Relaxed structures: CrWN2

In CrWN2, every Cr atom was replaced by Mo or Ta. Each began in the structure of CrWN2, and the atoms and the lattice relaxed within its symmetry.

MoWN2 (P-6m2), held on the lattice of CrWN2, relaxed in PBEsol (Quantum ESPRESSO):
{"group": "P-6m2", "cell": {"a": 2.793, "c": 5.396}, "sites": [["Mo", "1e", "2/3", "1/3", 0], ["N", "2h", "1/3", "2/3", 0.2529], ["W", "1f", "2/3", "1/3", 0.5]]}
